Relaxed structures from a DFT study of P on Se's site in CdSe (P63mc)

They can include metastable forms and reference structures, such as a clean host or a free molecule. Learned potentials proposed many of the starting structures, and made any amorphous part.

A periodic cell (Cd24PSe23, charge -1), relaxed in r2SCAN+rVV10:
48
Lattice="8.6326 0 -7.0431 -4.3163 7.476 -7.0431 4.3163 7.476 7.0431" pbc="T T T"
Cd 4.318 5.022 -10.564
Cd 6.347 8.819 -10.596
Se 4.312 4.988 -7.908
Se 2.132 8.731 -7.921
Se 6.465 8.715 -7.914
Cd 4.3 9.972 -7.053
Cd 4.32 2.489 -7.023
Cd 2.148 6.246 -7.046
Cd 6.481 6.233 -7.011
Cd -2.186 6.259 -7.025
Cd -0.033 9.948 -7.02
Cd 8.603 9.973 -7.031
Cd 8.618 2.512 -6.856
Se 4.333 2.474 -4.381
P 8.651 2.514 -4.386
Se 2.17 6.235 -4.395
Se 6.496 6.239 -4.367
Se -2.152 6.266 -4.382
Se -0.004 9.959 -4.374
Se 4.316 9.977 -4.391
Se 8.632 9.991 -4.382
Se 6.458 13.738 -4.363
Cd 6.637 1.341 -3.557
Cd 2.166 1.257 -3.517
Cd 8.639 4.844 -3.543
Cd -0.004 5.006 -3.524
Cd 4.334 4.973 -3.533
Cd 2.159 8.73 -3.513
Cd 6.473 8.73 -3.509
Cd 10.79 8.732 -3.502
Cd 4.31 12.47 -3.513
Se 2.114 1.264 -0.88
Se -0.017 4.969 -0.886
Se 4.29 4.976 -0.872
Se 8.623 5 -0.865
Se 2.138 8.719 -0.862
Se 6.461 8.724 -0.858
Se 10.802 8.74 -0.867
Se -0.021 12.47 -0.869
Se 4.294 12.47 -0.862
Cd 2.124 6.216 0.022
Cd 6.452 6.215 0.007
Cd 10.768 6.253 0.033
Cd 4.296 9.972 0.009
Se 4.317 9.981 2.649
Se 6.457 6.233 2.657
Se 2.131 6.252 2.664
Cd 4.284 4.986 3.516

A periodic cell (Cd24PSe23, charge +1), relaxed in r2SCAN+rVV10:
48
Lattice="8.6326 0 -7.0431 -4.3163 7.476 -7.0431 4.3163 7.476 7.0431" pbc="T T T"
Cd 4.303 5.047 -10.582
Cd 1.922 8.58 -10.474
Se 4.306 4.963 -7.95
Se 2.266 8.741 -7.933
Se 6.49 8.724 -7.928
Cd 2.157 6.219 -7.096
Cd 6.468 6.225 -7.09
Cd 0.052 9.912 -7.013
Cd 4.409 9.969 -6.956
P 9.307 3.217 -4.49
Se 2.166 6.224 -4.46
Se 6.457 13.713 -4.489
Se 4.348 2.545 -4.426
Se -2.267 6.411 -4.441
Se 6.347 6.354 -4.441
Se 0.259 9.796 -4.393
Se 8.665 9.998 -4.406
Se 4.361 10.005 -4.322
Cd -0.085 5.12 -3.721
Cd -0.008 12.257 -3.569
Cd 4.243 12.518 -3.559
Cd 2.163 1.342 -3.474
Cd 4.271 5.022 -3.496
Cd 6.528 8.789 -3.453
Cd -2.092 8.92 -3.539
Cd 2.35 8.601 -3.351
Cd 10.859 9.219 -3.29
Cd 7.891 4.752 -3.138
Se -0.113 4.981 -1.085
Se 2.163 1.301 -0.861
Se 4.324 4.932 -0.864
Se 0.003 12.398 -0.918
Se 4.275 12.5 -0.902
Se 6.491 8.725 -0.833
Se 8.521 5.021 -0.653
Se 2.189 8.562 -0.72
Se 10.91 8.749 -0.748
Cd 10.814 6.185 -0.123
Cd 4.304 9.994 -0.088
Cd 2.054 6.005 -0.027
Cd 0.037 9.913 -0.028
Cd 8.662 9.96 -0.031
Cd 2.102 13.749 -0.04
Cd 0.093 2.651 0.145
Cd 6.342 6.288 0.143
Se 1.831 5.288 2.554
Se 4.362 10.032 2.57
Se 6.345 6.307 2.756

A periodic cell (Cd24PSe23, charge +3), relaxed in r2SCAN+rVV10:
48
Lattice="8.6326 0 -7.0431 -4.3163 7.476 -7.0431 4.3163 7.476 7.0431" pbc="T T T"
P 5.256 8.064 -12.248
Cd 1.661 8.514 -10.349
Se 4.263 5.035 -7.894
Se 6.447 8.707 -7.928
Se 2.09 8.787 -7.853
Cd 4.32 9.961 -7.082
Cd 6.407 6.227 -7.035
Cd 2.151 6.307 -6.986
Cd 8.57 9.93 -6.982
Cd 0.012 10.023 -6.823
Se -2.318 6.065 -4.651
Se 4.38 2.66 -4.478
Se 4.346 10.016 -4.457
Se 6.401 6.292 -4.404
Se 2.211 6.387 -4.371
Se 8.533 9.952 -4.361
Se 6.475 13.732 -4.371
Se 0.224 10.151 -4.248
Cd 10.706 8.72 -3.621
Cd 4.345 12.447 -3.556
Cd 0.033 5.334 -3.499
Cd 4.285 5.082 -3.427
Cd 2.307 8.819 -3.371
Cd 6.383 8.758 -3.421
Cd -1.964 9.084 -3.416
Cd 8.532 12.39 -3.443
Cd 8.591 5.591 -3.284
Se 10.708 8.706 -0.958
Cd -0.025 2.52 -0.921
Se -0.032 5.088 -0.879
Se -0.188 12.393 -0.873
Se 4.457 12.397 -0.918
Se 4.274 4.94 -0.827
Se 8.607 5.01 -0.788
Se 6.426 8.684 -0.764
Se 2.155 8.788 -0.76
Cd 2.144 13.288 -0.332
Se 2.064 1.114 -0.148
Cd 2.169 6.271 -0.056
Cd 8.606 10.014 -0.11
Cd 6.405 6.173 0.088
Cd 10.762 6.306 0.069
Cd 4.304 9.981 0.126
Se 2.149 6.234 2.577
Se 6.499 6.322 2.751
Se 4.226 10.19 2.83
Cd 6.458 8.887 2.857
Cd 4.298 5.158 3.584

A periodic cell (Cd24PSe23, atomic moments summing to 0.6 μB), relaxed in r2SCAN+rVV10:
48
Lattice="8.6326 0 -7.0431 -4.3163 7.476 -7.0431 4.3163 7.476 7.0431" pbc="T T T"
Cd 4.324 5.005 -10.562
Cd 6.329 8.767 -10.575
Se 4.319 4.986 -7.91
Se 2.15 8.743 -7.903
Se 6.469 8.718 -7.908
Cd 4.324 2.49 -7.03
Cd 2.164 6.24 -7.043
Cd 6.481 6.233 -7.014
Cd -2.171 6.258 -7.031
Cd 4.323 9.984 -7.025
Cd 8.618 9.978 -7.038
Cd 8.607 2.498 -6.875
Se 4.349 2.488 -4.381
P 8.647 2.514 -4.393
Se -2.148 6.249 -4.388
Se 2.154 6.237 -4.395
Se 6.479 6.247 -4.37
Se -0.043 9.96 -4.379
Se 4.3 9.993 -4.376
Se 8.629 9.985 -4.391
Se 6.481 13.756 -4.377
Cd 2.163 1.254 -3.507
Cd 6.585 1.325 -3.51
Cd 8.594 4.86 -3.537
Cd -0.007 4.983 -3.516
Cd 4.316 4.993 -3.521
Cd 2.134 8.73 -3.511
Cd 6.467 8.74 -3.51
Cd 10.783 8.718 -3.52
Cd 4.315 12.488 -3.508
Se 2.125 1.271 -0.874
Se -0.016 4.963 -0.879
Se 4.297 4.991 -0.868
Se 8.63 5.001 -0.869
Se 2.147 8.72 -0.865
Se 6.472 8.729 -0.863
Se 10.803 8.737 -0.882
Se -0.008 12.473 -0.873
Se 4.308 12.478 -0.867
Cd 4.289 2.495 0.017
Cd 2.122 6.22 0.016
Cd 6.463 6.224 0
Cd 10.782 6.249 0.018
Cd 4.307 9.977 -0.004
Se 4.32 9.962 2.639
Se 2.121 6.216 2.661
Se 6.463 6.239 2.65
Cd 4.295 4.984 3.52

A periodic cell (Cd24PSe23, charge +2, atomic moments summing to 0.6 μB), relaxed in r2SCAN+rVV10:
48
Lattice="8.6326 0 -7.0431 -4.3163 7.476 -7.0431 4.3163 7.476 7.0431" pbc="T T T"
Cd 4.299 5.035 -10.566
Cd 1.727 8.462 -10.417
Se 4.285 4.97 -7.939
Se 2.231 8.727 -7.921
Se 6.491 8.744 -7.879
Cd 2.146 6.217 -7.069
Cd 6.426 6.235 -7.102
Cd -2.192 6.271 -7.056
Cd 4.31 2.503 -7.046
Cd 0.049 9.927 -7.026
Cd 4.372 9.95 -6.955
P 9.464 3.187 -4.604
Se 6.355 6.315 -4.452
Se 6.439 13.663 -4.475
Se 4.286 2.535 -4.405
Se 2.182 6.218 -4.439
Se -2.271 6.397 -4.421
Se 0.228 9.803 -4.4
Se 8.629 9.993 -4.386
Se 4.344 9.982 -4.338
Cd -0.076 5.116 -3.733
Cd 2.115 1.321 -3.454
Cd 4.274 5.003 -3.473
Cd 0.119 12.231 -3.465
Cd 4.247 12.475 -3.525
Cd 2.314 8.61 -3.388
Cd 6.493 8.771 -3.449
Cd -2.05 8.853 -3.446
Cd 8.125 4.984 -3.216
Cd 10.836 9.346 -3.244
Se -0.148 5.007 -1.096
Se -0.002 12.428 -0.867
Se 4.276 12.494 -0.884
Se 2.152 1.302 -0.833
Se 4.326 4.947 -0.847
Se 2.181 8.632 -0.757
Se 6.49 8.713 -0.836
Se 8.556 4.996 -0.712
Se 10.868 8.769 -0.731
Cd 2.04 6.082 -0.206
Cd 10.803 6.216 -0.086
Cd 4.323 9.989 -0.072
Cd 0.038 9.941 0.01
Cd 0.05 2.661 0.056
Cd 6.376 6.276 0.118
Se 1.959 5.144 2.395
Se 4.347 10.037 2.577
Se 6.38 6.294 2.736

A periodic cell (Cd24PSe23, charge +5), relaxed in r2SCAN+rVV10:
48
Lattice="8.6326 0 -7.0431 -4.3163 7.476 -7.0431 4.3163 7.476 7.0431" pbc="T T T"
Cd 4.327 5.246 -10.469
Se 6.438 8.773 -8.112
Se 2.12 8.68 -7.955
Se 4.287 5.048 -7.885
Cd 4.259 9.986 -7.25
Cd 2.09 6.191 -7.08
Cd 6.27 6.43 -6.932
Cd 8.369 10.046 -6.858
P -2.414 8.888 -4.778
Se 4.361 10.114 -4.599
Se 4.154 2.61 -4.464
Se 2.086 6.333 -4.427
Se -2.085 6.594 -4.394
Se -0.281 9.763 -4.382
Se 6.478 13.762 -4.448
Se 6.312 6.408 -4.345
Se 8.598 10.206 -4.289
Cd 4.304 12.537 -3.589
Cd 0.173 4.824 -3.548
Cd 4.226 5.061 -3.497
Cd 2.588 8.722 -3.466
Cd 10.556 8.657 -3.545
Cd 6.444 8.927 -3.471
Cd 5.895 1.062 -3.419
Cd 8.496 5.534 -3.361
Cd -0.189 12.396 -3.449
Cd -0.212 7.719 -2.446
Se 4.268 12.475 -0.952
Se 4.253 5.001 -0.886
Se 8.587 5.024 -0.858
Se -0.134 5.196 -0.914
Se 1.919 8.744 -0.912
Se 10.603 8.705 -0.908
Se -0.079 12.449 -0.856
Se 6.321 8.71 -0.829
Cd -0.249 2.618 -0.65
Se 2.002 1.353 -0.065
Cd 4.177 10.016 -0.084
Cd 8.482 10.031 -0.099
Cd 2.106 13.546 -0.072
Cd 4.458 2.591 -0.034
Cd 2.157 6.238 -0.012
Cd 6.411 6.2 0.016
Cd 10.757 6.245 -0.017
Se 2.089 6.194 2.589
Se 4.07 9.949 2.597
Se 6.321 6.091 2.672
Cd 6.314 8.661 2.765

A periodic cell (Cd24PSe23, charge +4, atomic moments summing to 0.6 μB), relaxed in r2SCAN+rVV10:
48
Lattice="8.6326 0 -7.0431 -4.3163 7.476 -7.0431 4.3163 7.476 7.0431" pbc="T T T"
P 5.425 8.053 -12.223
Cd 1.632 8.539 -10.37
Se 4.265 5.015 -7.884
Se 2.063 8.752 -7.873
Se 6.379 8.683 -7.837
Cd 4.238 9.984 -7.066
Cd 6.405 6.175 -7.008
Cd 2.157 6.285 -6.987
Cd 8.545 9.919 -6.963
Cd 0.012 10.031 -6.905
Se -2.271 6.077 -4.664
Se 4.356 2.682 -4.485
Se 4.329 10.033 -4.451
Se 6.392 6.323 -4.396
Se 2.225 6.424 -4.383
Se 8.531 9.979 -4.354
Se 6.547 13.79 -4.414
Se 0.206 10.148 -4.318
Cd 10.666 8.688 -3.618
Cd 4.417 12.477 -3.605
Cd 0.179 5.184 -3.512
Cd 4.288 5.1 -3.433
Cd 2.293 8.848 -3.352
Cd 6.375 8.786 -3.412
Cd 8.532 12.4 -3.414
Cd 8.57 5.581 -3.299
Cd -1.778 9.014 -3.236
Se 10.688 8.679 -0.959
Se 4.493 12.373 -0.957
Cd -0.092 2.542 -0.916
Se -0.033 5.098 -0.904
Se -0.174 12.373 -0.877
Se 4.261 4.951 -0.836
Se 8.586 5.001 -0.805
Se 6.415 8.669 -0.763
Se 2.123 8.787 -0.755
Cd 2.178 13.237 -0.414
Se 2.012 1.072 -0.171
Cd 8.592 9.992 -0.109
Cd 2.162 6.276 -0.049
Cd 10.744 6.264 0.024
Cd 6.403 6.169 0.099
Cd 4.292 9.966 0.101
Se 2.135 6.21 2.577
Se 6.514 6.291 2.764
Cd 6.467 8.854 2.806
Se 4.21 10.123 2.811
Cd 4.289 5.154 3.574

A periodic cell (Cd24PSe23, charge +3), relaxed in r2SCAN+rVV10:
48
Lattice="8.6326 0 -7.0431 -4.3163 7.476 -7.0431 4.3163 7.476 7.0431" pbc="T T T"
Cd 4.405 4.999 -10.558
Cd 2.313 8.478 -10.488
Se 4.289 5.155 -7.953
Se 2.1 8.754 -7.943
Se 6.456 8.672 -7.8
Cd 4.264 9.927 -7.073
Cd 6.508 6.121 -6.994
Cd 2.118 6.299 -6.997
Cd 8.55 9.997 -6.901
Cd 6.445 13.658 -6.832
P 6.465 2.683 -5.289
Se 4.199 2.747 -4.743
Se -2.163 6.271 -4.454
Se 6.449 6.24 -4.388
Se 2.16 6.353 -4.374
Se 0.053 10.037 -4.376
Se 4.282 9.965 -4.447
Se 8.64 9.936 -4.231
Se 6.437 13.51 -4.249
Cd 0.02 5.086 -3.602
Cd 6.367 8.717 -3.559
Cd 4.265 5.108 -3.463
Cd 2.194 8.796 -3.397
Cd 4.27 12.328 -3.355
Cd 0.059 12.46 -3.356
Cd 8.653 5.542 -3.317
Cd -1.638 8.486 -3.253
Cd -0.001 2.443 -1.056
Se 2.242 1.187 -0.91
Se 0.014 5.018 -0.939
Se 4.328 4.97 -0.869
Se 6.281 8.576 -0.919
Se 8.677 4.969 -0.825
Se -0.066 12.475 -0.761
Se 2.092 8.759 -0.74
Se 4.333 12.403 -0.744
Cd 8.233 10.144 -0.457
Se 10.678 8.865 -0.195
Cd 2.181 6.211 -0.066
Cd 4.29 2.53 0.037
Cd 2.149 13.658 -0.046
Cd 6.493 6.133 0.055
Cd 4.286 9.939 0.129
Se 2.253 6.139 2.611
Se 6.514 6.118 2.672
Cd 2.26 8.706 2.899
Se 4.534 9.948 2.852
Cd 6.791 8.533 3.515

A periodic cell (Cd48PSe47, charge -1), relaxed in r2SCAN+rVV10:
96
Lattice="0 0 14.0861 12.9489 7.476 0 0 14.9521 0" pbc="T T T"
Cd 4.281 2.474 0.029
Cd 2.128 6.212 0.027
Cd 6.466 6.225 0.014
Cd 10.791 6.262 0.035
Cd 4.316 9.968 0.014
Cd 8.659 9.953 0.03
Cd 2.154 13.738 0.027
Cd 6.478 13.703 0.015
Cd 10.816 13.688 0.034
Cd 8.629 17.444 0.015
Cd 12.947 17.449 0.016
Cd 12.946 9.974 0.186
P 0.018 2.502 2.657
Se 2.139 6.243 2.667
Se 6.465 6.225 2.659
Se 10.776 6.253 2.673
Se 8.65 9.94 2.669
Se 0.004 9.988 2.661
Se 4.324 9.97 2.658
Se 2.183 13.724 2.667
Se 6.495 13.697 2.66
Se 10.82 13.717 2.671
Se 4.323 17.422 2.669
Se 8.638 17.448 2.66
Cd 2.031 1.331 3.471
Cd 0.008 4.829 3.48
Cd 4.29 4.971 3.501
Cd 8.637 4.994 3.523
Cd 2.159 8.724 3.521
Cd 6.49 8.724 3.519
Cd 10.951 8.809 3.471
Cd 8.669 12.438 3.501
Cd 0.005 12.498 3.503
Cd 4.319 12.469 3.519
Cd 6.478 16.194 3.523
Cd 10.799 16.196 3.522
Se 0 4.995 6.16
Se 4.313 4.981 6.16
Se 8.63 4.983 6.176
Se 2.157 8.725 6.174
Se 6.472 8.72 6.172
Se 10.778 8.718 6.151
Se 4.317 12.458 6.173
Se 8.631 12.459 6.161
Se 2.165 16.189 6.154
Se 6.474 16.198 6.175
Se 10.788 16.201 6.176
Se 12.947 19.937 6.163
Cd 4.299 2.484 7.037
Cd 2.149 6.223 7.039
Cd 6.467 6.226 7.045
Cd 10.791 6.247 7.038
Cd 4.317 9.967 7.047
Cd 8.642 9.964 7.04
Cd 12.946 9.964 7.007
Cd 2.156 13.715 7.04
Cd 6.479 13.703 7.046
Cd 10.799 13.698 7.037
Cd 12.947 17.45 7.047
Cd 8.63 17.445 7.051
Se 4.316 2.492 9.689
Se 2.161 6.232 9.691
Se 6.471 6.228 9.697
Se 10.789 6.228 9.689
Se 4.316 9.967 9.698
Se 8.629 9.969 9.692
Se 12.945 9.966 9.663
Se 2.157 13.7 9.692
Se 6.475 13.705 9.697
Se 10.784 13.709 9.688
Se 8.631 17.445 9.702
Se 12.947 17.446 9.699
Cd 2.147 1.249 10.567
Cd 4.311 4.979 10.585
Cd 8.634 4.988 10.584
Cd 2.155 8.719 10.581
Cd 6.477 8.722 10.582
Cd 10.797 8.726 10.575
Cd 4.314 12.462 10.582
Cd 8.635 12.457 10.586
Cd 12.945 12.451 10.563
Cd 6.468 16.198 10.582
Cd 10.789 16.194 10.584
Cd 12.945 19.941 10.586
Se 2.131 1.26 13.196
Se 4.305 4.977 13.229
Se 8.637 4.988 13.229
Se 2.156 8.716 13.226
Se 6.479 8.723 13.226
Se 10.813 8.735 13.202
Se 12.945 12.435 13.194
Se 4.309 12.464 13.227
Se 8.639 12.456 13.23
Se 6.464 16.201 13.227
Se 10.788 16.191 13.229
Se 12.945 19.943 13.23

A periodic cell (Cd48PSe47, charge +1), relaxed in r2SCAN+rVV10:
96
Lattice="0 0 14.0861 12.9489 7.476 0 0 14.9521 0" pbc="T T T"
Cd 6.449 6.231 0.026
Cd 2.133 13.75 0.04
Cd 8.628 17.47 0.01
Cd 0.1 2.682 0.102
P 0.707 3.251 2.505
Se 1.857 5.317 2.533
Se 4.318 10.011 2.625
Se 8.599 10 2.625
Se 6.381 13.674 2.626
Se 10.588 13.796 2.645
Se 4.542 17.274 2.601
Se 12.923 17.464 2.616
Se 10.768 21.147 2.628
Se 6.377 6.259 2.673
Se 2.056 13.843 2.687
Se 8.68 17.493 2.654
Cd 4.327 4.774 3.446
Cd 2.205 1.451 3.485
Cd 8.548 5.011 3.535
Cd 4.189 12.538 3.525
Cd 6.442 8.748 3.568
Cd 8.484 12.478 3.569
Cd 6.655 16.109 3.588
Cd 10.792 16.25 3.598
Cd 12.934 19.952 3.576
Cd 10.363 8.485 3.725
Cd 2.14 9.156 3.71
Cd 12.208 12.209 3.876
Se 4.331 4.92 6.098
Se 2.184 16.159 6.133
Se 8.619 5.003 6.177
Se 2.163 8.656 6.235
Se 6.489 8.708 6.203
Se 10.826 8.708 6.244
Se 4.276 12.411 6.165
Se 8.591 12.404 6.199
Se 6.519 16.144 6.213
Se 10.789 16.211 6.22
Se 12.934 19.888 6.21
Se 12.818 12.462 6.376
Cd 2.181 6.111 6.99
Cd 4.337 17.393 7.031
Cd 0.096 2.452 7.096
Cd 6.436 6.203 7.056
Cd 0.005 9.931 7.135
Cd 4.333 9.942 7.097
Cd 8.641 9.934 7.14
Cd 6.427 13.65 7.072
Cd 2.145 13.686 7.061
Cd 8.628 17.473 7.077
Cd 10.785 21.142 7.113
Cd 10.635 13.762 7.162
Se 2.183 6.198 9.637
Se 0.021 2.438 9.716
Se 6.448 6.215 9.691
Se 4.301 9.944 9.735
Se 2.14 13.688 9.697
Se 6.441 13.662 9.708
Se 4.337 17.406 9.669
Se 8.643 17.46 9.712
Se 0.029 9.93 9.767
Se 8.662 9.916 9.77
Se 10.704 13.723 9.768
Se 10.78 21.174 9.753
Cd 12.925 12.456 10.398
Cd 6.499 16.167 10.539
Cd 4.311 4.93 10.567
Cd 8.596 4.989 10.595
Cd 2.175 8.645 10.631
Cd 6.464 8.696 10.581
Cd 4.277 12.442 10.594
Cd 8.573 12.415 10.615
Cd 2.199 16.17 10.594
Cd 10.78 16.214 10.621
Cd 12.946 19.917 10.589
Cd 10.837 8.705 10.678
Se 12.858 12.52 13.033
Se 2.156 1.267 13.22
Se 4.343 4.933 13.203
Se 8.621 5.014 13.239
Se 6.483 8.714 13.23
Se 0.016 12.444 13.236
Se 4.265 12.463 13.238
Se 6.531 16.168 13.178
Se 2.188 8.596 13.291
Se 10.926 8.772 13.331
Se 8.605 12.432 13.251
Se 10.787 16.217 13.26
Cd 2.106 6.046 14.038
Cd 10.805 6.24 14.042
Cd 0.048 9.937 14.028
Cd 8.675 9.924 14.038
Cd 4.312 9.964 14.043
Cd 6.448 13.694 14.068
Cd 10.767 13.706 14.072
Cd 4.365 17.381 14.058

A periodic cell (Cd48PSe47, charge +3), relaxed in r2SCAN+rVV10:
96
Lattice="0 0 14.0861 12.9489 7.476 0 0 14.9521 0" pbc="T T T"
Cd 10.799 6.254 0.025
Cd 4.38 2.554 0.21
P 0.939 0.545 1.847
Se 2.025 13.503 2.363
Se 2.243 6.245 2.613
Se 6.507 6.376 2.615
Se 4.271 10.147 2.597
Se 8.627 10.05 2.586
Se 10.76 13.696 2.598
Se 6.514 13.792 2.621
Se 12.929 17.36 2.6
Se 8.649 17.48 2.577
Se 10.773 21.123 2.655
Se 4.484 2.646 2.813
Cd 8.554 4.973 3.504
Cd 2.21 8.766 3.465
Cd 6.41 8.874 3.474
Cd 4.389 12.617 3.548
Cd 10.736 16.203 3.497
Cd 4.438 5.156 3.631
Cd 8.615 12.5 3.575
Cd 6.6 16.231 3.602
Cd 12.864 19.785 3.556
Cd 2.301 1.563 3.696
Cd 0.025 5.605 3.74
Cd 10.319 8.473 3.697
Se 8.588 5.009 6.135
Se 2.149 8.759 6.1
Se 6.469 8.752 6.109
Se 10.767 16.221 6.13
Se 4.307 5.052 6.236
Se 10.793 8.774 6.216
Se 4.304 12.513 6.155
Se 8.63 12.482 6.181
Se 6.497 16.237 6.215
Se 12.926 19.953 6.161
Se 2.161 1.301 6.279
Se 0.002 5.023 6.252
Cd 10.741 6.232 6.984
Cd 4.31 9.984 6.97
Cd 8.578 10.001 7.048
Cd 2.133 13.684 7.032
Cd 6.479 13.742 7.018
Cd 12.935 17.439 6.992
Cd 4.385 2.57 7.07
Cd 2.171 6.326 7.079
Cd 6.481 6.291 7.061
Cd 12.93 10.015 7.142
Cd 10.751 13.766 7.063
Cd 8.655 17.496 7.067
Se 10.733 6.221 9.611
Se 4.295 9.965 9.604
Se 6.499 13.748 9.644
Se 12.928 17.399 9.623
Se 4.326 2.535 9.728
Se 6.471 6.244 9.69
Se 2.191 6.29 9.7
Se 8.566 9.998 9.672
Se 2.132 13.638 9.701
Se 10.747 13.726 9.683
Se 8.607 17.479 9.694
Se 12.86 10.026 9.844
Cd 2.134 1.232 9.969
Cd 4.394 12.438 10.427
Cd 12.842 19.879 10.425
Cd 0.005 5.167 10.532
Cd 6.422 8.73 10.538
Cd 10.631 8.654 10.514
Cd 10.755 16.223 10.527
Cd 4.321 5.04 10.581
Cd 8.605 4.998 10.586
Cd 2.155 8.785 10.563
Cd 8.61 12.471 10.558
Cd 6.483 16.2 10.553
Se 4.485 12.422 13.072
Se 12.8 19.852 13.072
Se 4.303 4.941 13.215
Se 8.648 5.008 13.215
Se 0.047 5.07 13.193
Se 6.452 8.679 13.175
Se 10.707 8.706 13.169
Se 2.149 8.784 13.198
Cd 12.929 9.987 13.183
Se 8.609 12.474 13.19
Se 10.734 16.168 13.163
Se 6.401 16.258 13.191
Cd 2.165 13.252 13.708
Cd 2.233 6.307 14.046
Cd 4.344 9.966 14.045
Cd 8.55 9.993 14.02
Cd 10.765 13.694 14.027
Se 2.078 16.056 13.969
Cd 8.604 17.457 14.021
Cd 6.466 6.194 14.065
Cd 6.513 13.802 14.073
Cd 12.872 17.393 14.05

A periodic cell (Cd24PSe23, charge +1), relaxed in r2SCAN+rVV10:
48
Lattice="8.6326 0 -7.0431 -4.3163 7.476 -7.0431 4.3163 7.476 7.0431" pbc="T T T"
Cd 2.545 8.696 -10.322
P 4.905 9.673 -10.291
Se 5.966 8.937 -8.266
Se 4.212 4.96 -7.972
Se 2.01 8.705 -7.742
Cd 8.332 10.01 -7.304
Cd 6.3 6.256 -7.129
Cd 2.093 6.205 -6.979
Cd 4.269 2.537 -6.902
Cd 4.036 10.099 -6.787
Se 8.573 9.93 -4.617
Se -2.102 6.004 -4.491
Se 6.727 6.131 -4.487
Se 2.305 6.179 -4.359
Cd -1.859 8.578 -4.426
Se 0.262 10.048 -4.424
Se 4.621 2.428 -4.287
Se 6.52 13.779 -4.349
Se 4.45 9.917 -4.233
Cd 0.129 4.933 -3.617
Cd 4.534 4.977 -3.581
Cd 8.599 12.369 -3.592
Cd 6.617 8.58 -3.462
Cd 4.398 12.455 -3.507
Cd 2.398 1.263 -3.444
Cd 2.287 8.651 -3.439
Cd 8.82 4.746 -3.287
Se -0.102 5.105 -0.955
Se 10.612 8.728 -1.004
Se 4.29 5.126 -0.931
Se 4.294 12.423 -0.864
Se -0.154 12.533 -0.927
Cd -0.12 2.522 -0.789
Se 1.985 8.765 -0.821
Se 6.432 8.81 -0.829
Se 2.139 1.261 -0.732
Se 8.503 5.093 -0.679
Cd 2.088 13.58 -0.091
Cd 4.29 2.696 -0.015
Cd 2.091 6.246 -0.026
Cd 10.704 6.31 0.075
Cd 6.368 6.373 0.13
Cd 4.207 9.949 0.052
Se 2.108 6.169 2.603
Se 4.422 9.852 2.732
Se 6.53 6.252 2.757
Cd 2.084 8.693 3.346
Cd 4.302 5.058 3.488

A periodic cell (Cd24PSe23, charge +1), relaxed in r2SCAN+rVV10:
48
Lattice="8.6326 0 -7.0431 -4.3163 7.476 -7.0431 4.3163 7.476 7.0431" pbc="T T T"
Cd 2.517 8.638 -10.889
Cd 4.335 4.937 -10.513
Cd 6.587 8.684 -10.344
Se 2 8.796 -8.142
Se 4.223 5.034 -7.882
Se 6.366 8.84 -7.762
Cd 7.938 2.835 -7.26
Cd 2.077 6.368 -7.098
Cd 6.363 13.541 -7.096
Cd 6.335 6.345 -6.973
Cd 4.092 10.009 -7.036
Cd 8.6 10.032 -7.029
Cd -0.027 9.998 -6.835
Cd -2.329 6.345 -6.739
P 9.052 2.253 -4.729
Se 4.526 2.442 -4.464
Se 6.5 13.591 -4.455
Se 6.621 6.134 -4.359
Se 2.272 6.259 -4.444
Se 4.397 9.984 -4.398
Se 8.653 9.951 -4.388
Se -2.077 6.16 -4.156
Se 0.141 9.915 -4.226
Cd 8.864 4.712 -3.893
Cd 4.394 4.938 -3.607
Cd 0.186 5.015 -3.479
Cd 6.523 8.654 -3.521
Cd 0.131 12.445 -3.496
Cd 2.333 8.697 -3.429
Cd 4.359 12.449 -3.423
Se 8.601 4.894 -1.168
Se 4.245 4.881 -0.958
Se 10.517 8.594 -0.944
Se 0.023 12.533 -0.862
Se -0.063 5.229 -0.849
Se 2.123 8.747 -0.806
Se 6.292 8.721 -0.847
Se 4.142 12.651 -0.798
Cd 6.465 6.121 -0.227
Cd 8.46 10.004 -0.065
Cd 2.238 6.248 0.026
Cd 4.191 10.132 0.039
Se 1.59 1.607 0.304
Se 6.572 6.104 2.47
Se 2.32 6.218 2.64
Cd 6.592 8.66 2.742
Se 4.373 9.985 2.718
Cd 2.167 8.696 3.469
